Relaxed structures: La2Ti2SiO9

In La2Ti2SiO9, every Ti atom was replaced by Zr, Nb or Hf. Each began in the structure of La2Ti2SiO9, and the atoms and the lattice relaxed within its symmetry.

La2Ti2SiO9 (C2/m), relaxed in r2SCAN (VASP):
{"group": "C2/m", "cell": {"a": 17.037, "b": 5.754, "c": 7.643, "beta": 111.15}, "sites": [["La", "4i", 0.1057, 0, 0.6946], ["La", "4i", 0.2112, 0, 0.3044], ["O", "4h", 0, 0.2779, 0.5], ["O", "4i", 0.0241, 0, 0.1789], ["O", "4i", 0.0273, 0.5, 0.1861], ["O", "4i", 0.1531, 0.5, 0.7618], ["O", "4i", 0.2446, 0, 0.8709], ["O", "8j", 0.1172, 0.2577, 0.0132], ["O", "8j", 0.1608, 0.2599, 0.482], ["Si", "4i", 0.1618, 0.5, 0.9791], ["Ti", "4g", 0, 0.2417, 0], ["Ti", "4i", 0.0817, 0.5, 0.4498]]}

La2Zr2SiO9 (C2/m), relaxed in PBEsol (VASP):
{"group": "C2/m", "cell": {"a": 17.36, "b": 6.074, "c": 7.738, "beta": 110.98}, "sites": [["La", "4i", 0.1074, 0, 0.6872], ["La", "4i", 0.2102, 0, 0.3101], ["O", "4h", 0, 0.27, 0.5], ["O", "4i", 0.0184, 0, 0.1887], ["O", "4i", 0.0246, 0.5, 0.1891], ["O", "4i", 0.1536, 0.5, 0.7652], ["O", "4i", 0.2364, 0, 0.8849], ["O", "8j", 0.125, 0.2701, 0.0295], ["O", "8j", 0.1674, 0.2478, 0.4938], ["Si", "4i", 0.1678, 0.5, 0.9861], ["Zr", "4g", 0, 0.2452, 0], ["Zr", "4i", 0.0854, 0.5, 0.4638]]}

La2Hf2SiO9 (C2/m), relaxed in PBEsol (VASP):
{"group": "C2/m", "cell": {"a": 17.321, "b": 6.027, "c": 7.724, "beta": 111.31}, "sites": [["Hf", "4g", 0, 0.2453, 0], ["Hf", "4i", 0.085, 0.5, 0.4644], ["La", "4i", 0.1071, 0, 0.6907], ["La", "4i", 0.2096, 0, 0.3121], ["O", "4h", 0, 0.2717, 0.5], ["O", "4i", 0.0208, 0, 0.1886], ["O", "4i", 0.0268, 0.5, 0.1892], ["O", "4i", 0.1523, 0.5, 0.7619], ["O", "4i", 0.2379, 0, 0.8842], ["O", "8j", 0.1231, 0.2676, 0.0232], ["O", "8j", 0.167, 0.2497, 0.4932], ["Si", "4i", 0.1663, 0.5, 0.983]]}

La2Hf2SiO9 (C2/m), held on the lattice of La2Ti2SiO9, relaxed in r2SCAN (VASP):
{"group": "C2/m", "cell": {"a": 17.038, "b": 5.754, "c": 7.644, "beta": 111.15}, "sites": [["Hf", "4g", 0, 0.2443, 0], ["Hf", "4i", 0.0852, 0.5, 0.4617], ["La", "4i", 0.1064, 0, 0.6941], ["La", "4i", 0.2103, 0, 0.3046], ["O", "4h", 0, 0.2656, 0.5], ["O", "4i", 0.0221, 0.5, 0.1901], ["O", "4i", 0.0258, 0, 0.1968], ["O", "4i", 0.1483, 0.5, 0.7599], ["O", "4i", 0.238, 0, 0.8922], ["O", "8j", 0.1238, 0.2616, 0.0255], ["O", "8j", 0.1685, 0.2464, 0.4959], ["Si", "4i", 0.166, 0.5, 0.981]]}

La2Hf2SiO9 (C2/m), held on the lattice of La2Ti2SiO9, relaxed in PBEsol (VASP):
{"group": "C2/m", "cell": {"a": 16.953, "b": 5.72, "c": 7.604, "beta": 111.11}, "sites": [["Hf", "4g", 0, 0.2438, 0], ["Hf", "4i", 0.0851, 0.5, 0.461], ["La", "4i", 0.1059, 0, 0.6932], ["La", "4i", 0.211, 0, 0.3051], ["O", "4h", 0, 0.2641, 0.5], ["O", "4i", 0.0187, 0.5, 0.1897], ["O", "4i", 0.0256, 0, 0.1993], ["O", "4i", 0.1473, 0.5, 0.7585], ["O", "4i", 0.2362, 0, 0.8941], ["O", "8j", 0.1248, 0.2592, 0.0305], ["O", "8j", 0.1691, 0.2451, 0.4972], ["Si", "4i", 0.1663, 0.5, 0.9822]]}
